Relaxed structures: TaNbSi4

In TaNbSi4, every Nb atom was replaced by Ti, V or Zr. Each began in the structure of TaNbSi4, and the atoms and the lattice relaxed within its symmetry.

TaNbSi4 (Cm), relaxed in PBEsol:
{"group": "Cm", "cell": {"a": 9.474, "b": 2.763, "c": 8.084, "beta": 115.91}, "sites": [["Nb", "2a", 0.3604, 0.5, 0.8055], ["Si", "2a", 0.1266, 0.5, 0.8924], ["Si", "2a", 0.1404, 0, 0.5334], ["Si", "2a", 0.3577, 0.5, 0.4654], ["Si", "2a", 0.3759, 0, 0.1104], ["Ta", "2a", 0.139, 0, 0.1928]]}

TaTiSi4 (Cm), unstable to distortion according to a learned potential, relaxed in r2SCAN:
{"group": "Cm", "cell": {"a": 9.44, "b": 2.753, "c": 8.17, "beta": 116.88}, "sites": [["Si", "2a", 0.1269, 0.5, 0.8857], ["Si", "2a", 0.148, 0, 0.5412], ["Si", "2a", 0.357, 0.5, 0.4649], ["Si", "2a", 0.3681, 0, 0.1057], ["Ta", "2a", 0.1348, 0, 0.1906], ["Ti", "2a", 0.3652, 0.5, 0.8119]]}

TaTiSi4 (Cm), unstable to distortion according to a learned potential, relaxed in PBEsol:
{"group": "Cm", "cell": {"a": 9.461, "b": 2.733, "c": 8.039, "beta": 117.27}, "sites": [["Si", "2a", 0.1241, 0.5, 0.8768], ["Si", "2a", 0.1464, 0, 0.5424], ["Si", "2a", 0.3597, 0.5, 0.466], ["Si", "2a", 0.3697, 0, 0.1116], ["Ta", "2a", 0.134, 0, 0.1899], ["Ti", "2a", 0.3661, 0.5, 0.8133]]}

TaVSi4 (Cm), relaxed in PBEsol:
{"group": "Cm", "cell": {"a": 9.249, "b": 2.709, "c": 7.873, "beta": 116.36}, "sites": [["Si", "2a", 0.1116, 0.5, 0.869], ["Si", "2a", 0.1541, 0, 0.5495], ["Si", "2a", 0.3659, 0.5, 0.479], ["Si", "2a", 0.3669, 0, 0.0941], ["Ta", "2a", 0.1395, 0, 0.1957], ["V", "2a", 0.362, 0.5, 0.8127]]}

TaZrSi4 (Cm), unstable to distortion according to a learned potential, relaxed in PBEsol:
{"group": "Cm", "cell": {"a": 9.621, "b": 2.78, "c": 8.348, "beta": 116.1}, "sites": [["Si", "2a", 0.1328, 0, 0.5217], ["Si", "2a", 0.1391, 0.5, 0.9086], ["Si", "2a", 0.352, 0.5, 0.4534], ["Si", "2a", 0.3773, 0, 0.1219], ["Ta", "2a", 0.1352, 0, 0.1909], ["Zr", "2a", 0.3635, 0.5, 0.8035]]}

TaVSi4 (Cm), held on the lattice of TaNbSi4, relaxed in r2SCAN:
{"group": "Cm", "cell": {"a": 9.429, "b": 2.787, "c": 8.206, "beta": 115.32}, "sites": [["Si", "2a", 0.1317, 0.5, 0.9174], ["Si", "2a", 0.1408, 0, 0.5261], ["Si", "2a", 0.3444, 0.5, 0.4502], ["Si", "2a", 0.3832, 0, 0.1095], ["Ta", "2a", 0.3581, 0.5, 0.8042], ["V", "2a", 0.1418, 0, 0.1926]]}

TaVSi4 (Cm), held on the lattice of TaNbSi4, relaxed in PBEsol:
{"group": "Cm", "cell": {"a": 9.479, "b": 2.762, "c": 8.084, "beta": 115.96}, "sites": [["Si", "2a", 0.1134, 0.5, 0.8794], ["Si", "2a", 0.1547, 0, 0.5497], ["Si", "2a", 0.3625, 0.5, 0.4758], ["Si", "2a", 0.3687, 0, 0.0899], ["Ta", "2a", 0.1412, 0, 0.1951], ["V", "2a", 0.3594, 0.5, 0.8101]]}
